Relaxed structures: YBi2O4Cl

In YBi2O4Cl, every Y atom was replaced by La or Lu. Each began in the structure of YBi2O4Cl, and the atoms and the lattice relaxed within its symmetry.

YBi2O4Cl (P4/mmm), relaxed in rVV10 (Quantum ESPRESSO):
{"group": "P4/mmm", "cell": {"a": 3.906, "c": 8.977}, "sites": [["Bi", "2h", 0.5, 0.5, 0.281], ["Cl", "1b", 0, 0, 0.5], ["O", "4i", 0, 0.5, 0.1544], ["Y", "1a", 0, 0, 0]]}

YBi2O4Cl (P4/mmm), relaxed in revTPSS (VASP):
{"group": "P4/mmm", "cell": {"a": 3.869, "c": 8.869}, "sites": [["Bi", "2h", 0.5, 0.5, 0.2823], ["Cl", "1b", 0, 0, 0.5], ["O", "4i", 0, 0.5, 0.1556], ["Y", "1a", 0, 0, 0]]}

YBi2O4Cl (P4/mmm), relaxed in optB88-vdW (CP2K):
{"group": "P4/mmm", "cell": {"a": 3.918, "c": 9.058}, "sites": [["Bi", "2h", 0.5, 0.5, 0.2782], ["Cl", "1b", 0, 0, 0.5], ["O", "4i", 0, 0.5, 0.1512], ["Y", "1a", 0, 0, 0]]}

LaBi2O4Cl (P4/mmm), relaxed in rVV10 (Quantum ESPRESSO):
{"group": "P4/mmm", "cell": {"a": 4.001, "c": 9.14}, "sites": [["Bi", "2h", 0.5, 0.5, 0.2865], ["Cl", "1b", 0, 0, 0.5], ["La", "1a", 0, 0, 0], ["O", "4i", 0, 0.5, 0.1668]]}

LaBi2O4Cl (P4/mmm), relaxed in revTPSS (VASP):
{"group": "P4/mmm", "cell": {"a": 3.957, "c": 9.045}, "sites": [["Bi", "2h", 0.5, 0.5, 0.2872], ["Cl", "1b", 0, 0, 0.5], ["La", "1a", 0, 0, 0], ["O", "4i", 0, 0.5, 0.1675]]}

LuBi2O4Cl (P4/mmm), relaxed in revTPSS (VASP) (doubtful: the result may have an error that comes from the set-up or the analysis):
{"group": "P4/mmm", "cell": {"a": 3.809, "c": 8.611}, "sites": [["Bi", "2h", 0.5, 0.5, 0.287], ["Cl", "1b", 0, 0, 0.5], ["Lu", "1a", 0, 0, 0], ["O", "4i", 0, 0.5, 0.1548]]}

LuBi2O4Cl (P4/mmm), relaxed in optB88-vdW (CP2K):
{"group": "P4/mmm", "cell": {"a": 3.889, "c": 9.03}, "sites": [["Bi", "2h", 0.5, 0.5, 0.2769], ["Cl", "1b", 0, 0, 0.5], ["Lu", "1a", 0, 0, 0], ["O", "4i", 0, 0.5, 0.1481]]}

LaBi2O4Cl (P4/mmm), held on the lattice of YBi2O4Cl, relaxed in PBEsol (VASP):
{"group": "P4/mmm", "cell": {"a": 3.845, "c": 8.83}, "sites": [["Bi", "2h", 0.5, 0.5, 0.2955], ["Cl", "1b", 0, 0, 0.5], ["La", "1a", 0, 0, 0], ["O", "4i", 0, 0.5, 0.1709]]}

LaBi2O4Cl (P4/mmm), held on the lattice of YBi2O4Cl, relaxed in revTPSS (VASP):
{"group": "P4/mmm", "cell": {"a": 3.869, "c": 8.869}, "sites": [["Bi", "2h", 0.5, 0.5, 0.2958], ["Cl", "1b", 0, 0, 0.5], ["La", "1a", 0, 0, 0], ["O", "4i", 0, 0.5, 0.1715]]}

LaBi2O4Cl (P4/mmm), held on the lattice of YBi2O4Cl, relaxed in optB88-vdW (CP2K):
{"group": "P4/mmm", "cell": {"a": 3.918, "c": 9.057}, "sites": [["Bi", "2h", 0.5, 0.5, 0.2922], ["Cl", "1b", 0, 0, 0.5], ["La", "1a", 0, 0, 0], ["O", "4i", 0, 0.5, 0.168]]}
